Orthorhombic PbHg2STe2 from first principles

This crystal was derived from PbCd2STe2 (Imm2; itself made from CdTe by substitution) by replacing Cd by Hg.

We optimised the atoms and lattice with plane-wave r2SCAN in VASP, keeping the symmetry. We then ran G0W0@r2SCAN (VASP) on the result. For comparison we relaxed it with PBEsol (VASP).

Computing times, on virtual CPUs of a shared Intel Xeon server
Method | k-points | One run
r2SCAN (VASP) | 6×6×6 | not given
r2SCAN (GPAW) | 6×6×6 | 32 min on 6 CPUs
PBEsol (VASP) | 6×6×6 | not given
SCAN (VASP) | 6×6×6 | not given
mBEEF (VASP) | 6×6×6 | not given
revM11 (VASP) | 3×3×3 | not given
HSE06 (VASP) | 3×3×3 | not given
G0W0@r2SCAN (VASP) | 3×3×3 | not given
One run is the wall time to compute the 6-atom cell from scratch, at fixed geometry with those k-points, plus any analysis of its bands, orbitals and charges, which differs between methods.

A machine-learned potential finds that this structure, once disturbed, distorts and gains at least 63 meV per atom. The G0W0@r2SCAN k-mesh misses a band edge, which was reached by a step of 0.21 eV along the r2SCAN bands. Spin-orbit coupling is left out of the properties listed below, though the crystal holds Hg, Pb and Te. The formation energy's elemental references include the S8 molecule.

The crystal is orthorhombic (Imm2). Its primitive cell in extended XYZ format, in Å:
6
Lattice="-4.5319 0 0 0 -4.7655 0 -2.2659 2.3827 9.8909" pbc="T T T"
S -2.266 0 8.007
Hg -2.266 -2.383 3.419
Hg -4.532 0 6.663
Te -4.532 -2.383 5.117
Te -2.266 0 1.843
Pb -2.266 -2.383 9.569

Property | Method and value
Band gap (eV) | r2SCAN gives 0.70, G0W0@r2SCAN gives 1.11, PBEsol gives 0.43
Formation energy (eV/atom) | r2SCAN gives −0.213, PBEsol gives −0.134
Volume per atom (Å³) | r2SCAN gives 35.60, PBEsol gives 34.59
Harmonic-mean electron mass (m_e) | PBEsol gives 0.212
Harmonic-mean hole mass (m_e) | r2SCAN gives 0.71, PBEsol gives 0.66

In r2SCAN the gap is indirect; the valence edge is mainly Te p and S p. revM11 typically makes a semiconductor's gap 4.3 eV too wide. The hybrid revM11 in the program VASP disagrees on the band gap, giving 5.08 eV.

At 0 K, the machine-learned potential PET-OMat-S finds it unstable against strain.